Relaxed structures: SnSi3

Hydrostatic pressure was applied to SnSi3. The atoms and the lattice relaxed at each pressure.

SnSi3 (P3m1), relaxed in AM05 (VASP):
{"group": "P3m1", "cell": {"a": 4.023, "c": 6.685}, "sites": [["Si", "1a", 0, 0, 0.5441], ["Si", "1c", "2/3", "1/3", 0.0845], ["Si", "1c", "2/3", "1/3", 0.4373], ["Sn", "1a", 0, 0, 0.9341]]}

SnSi3 (P3m1), relaxed in SCAN (GPAW):
{"group": "P3m1", "cell": {"a": 4.017, "c": 6.674}, "sites": [["Si", "1a", 0, 0, 0.5452], ["Si", "1c", "2/3", "1/3", 0.0833], ["Si", "1c", "2/3", "1/3", 0.4368], ["Sn", "1a", 0, 0, 0.9347]]}

SnSi3 (P3m1), at 1 GPa, relaxed in r2SCAN (VASP):
{"group": "P3m1", "cell": {"a": 4.007, "c": 6.662}, "sites": [["Si", "1a", 0, 0, 0.545], ["Si", "1c", "2/3", "1/3", 0.0837], ["Si", "1c", "2/3", "1/3", 0.4369], ["Sn", "1a", 0, 0, 0.9345]]}

SnSi3 (P3m1), at 1 GPa, relaxed in AM05 (VASP):
{"group": "P3m1", "cell": {"a": 4.005, "c": 6.658}, "sites": [["Si", "1a", 0, 0, 0.5439], ["Si", "1c", "2/3", "1/3", 0.0848], ["Si", "1c", "2/3", "1/3", 0.4376], ["Sn", "1a", 0, 0, 0.9337]]}

SnSi3 (P3m1), at 1 GPa, relaxed in SCAN (GPAW):
{"group": "P3m1", "cell": {"a": 3.999, "c": 6.649}, "sites": [["Si", "1a", 0, 0, 0.5451], ["Si", "1c", "2/3", "1/3", 0.0835], ["Si", "1c", "2/3", "1/3", 0.437], ["Sn", "1a", 0, 0, 0.9344]]}

SnSi3 (P3m1), at 2 GPa, relaxed in r2SCAN (VASP):
{"group": "P3m1", "cell": {"a": 3.991, "c": 6.638}, "sites": [["Si", "1a", 0, 0, 0.5449], ["Si", "1c", "2/3", "1/3", 0.0839], ["Si", "1c", "2/3", "1/3", 0.4371], ["Sn", "1a", 0, 0, 0.9341]]}

SnSi3 (P3m1), at 2 GPa, relaxed in AM05 (VASP):
{"group": "P3m1", "cell": {"a": 3.987, "c": 6.633}, "sites": [["Si", "1a", 0, 0, 0.5438], ["Si", "1c", "2/3", "1/3", 0.085], ["Si", "1c", "2/3", "1/3", 0.4379], ["Sn", "1a", 0, 0, 0.9333]]}

SnSi3 (P3m1), at 2 GPa, relaxed in SCAN (GPAW):
{"group": "P3m1", "cell": {"a": 3.983, "c": 6.625}, "sites": [["Si", "1a", 0, 0, 0.545], ["Si", "1c", "2/3", "1/3", 0.0838], ["Si", "1c", "2/3", "1/3", 0.4372], ["Sn", "1a", 0, 0, 0.934]]}

SnSi3 (P3m1), at 4 GPa, relaxed in r2SCAN (VASP):
{"group": "P3m1", "cell": {"a": 3.959, "c": 6.593}, "sites": [["Si", "1a", 0, 0, 0.5447], ["Si", "1c", "2/3", "1/3", 0.0844], ["Si", "1c", "2/3", "1/3", 0.4375], ["Sn", "1a", 0, 0, 0.9334]]}

SnSi3 (P3m1), at 4 GPa, relaxed in PBEsol (Quantum ESPRESSO):
{"group": "P3m1", "cell": {"a": 3.944, "c": 6.571}, "sites": [["Si", "1a", 0, 0, 0.5441], ["Si", "1c", "2/3", "1/3", 0.0851], ["Si", "1c", "2/3", "1/3", 0.4385], ["Sn", "1a", 0, 0, 0.9323]]}

SnSi3 (P3m1), at 4 GPa, relaxed in AM05 (VASP):
{"group": "P3m1", "cell": {"a": 3.955, "c": 6.587}, "sites": [["Si", "1a", 0, 0, 0.5435], ["Si", "1c", "2/3", "1/3", 0.0856], ["Si", "1c", "2/3", "1/3", 0.4384], ["Sn", "1a", 0, 0, 0.9325]]}

SnSi3 (P3m1), at 4 GPa, relaxed in SCAN (GPAW):
{"group": "P3m1", "cell": {"a": 3.953, "c": 6.582}, "sites": [["Si", "1a", 0, 0, 0.5448], ["Si", "1c", "2/3", "1/3", 0.0842], ["Si", "1c", "2/3", "1/3", 0.4377], ["Sn", "1a", 0, 0, 0.9333]]}
